Relaxed structures: SnGe2SiO8

In SnGe2SiO8, every Sn atom was replaced by Zr or Hf. Each began in the structure of SnGe2SiO8, and the atoms and the lattice relaxed within its symmetry.

ZrGe2SiO8 (C2), relaxed in PBEsol (VASP):
{"group": "C2", "cell": {"a": 7.405, "b": 7.348, "c": 7.463, "beta": 90.51}, "sites": [["Ge", "4c", 0.1821, 0.9996, 0.7718], ["O", "4c", 0.0387, 0.1805, 0.7238], ["O", "4c", 0.0542, 0.8076, 0.8272], ["O", "4c", 0.1685, 0.5506, 0.0533], ["O", "4c", 0.2075, 0.4629, 0.4315], ["Si", "2a", 0, 0.6835, 0], ["Zr", "2b", 0, 0.314, 0.5]]}
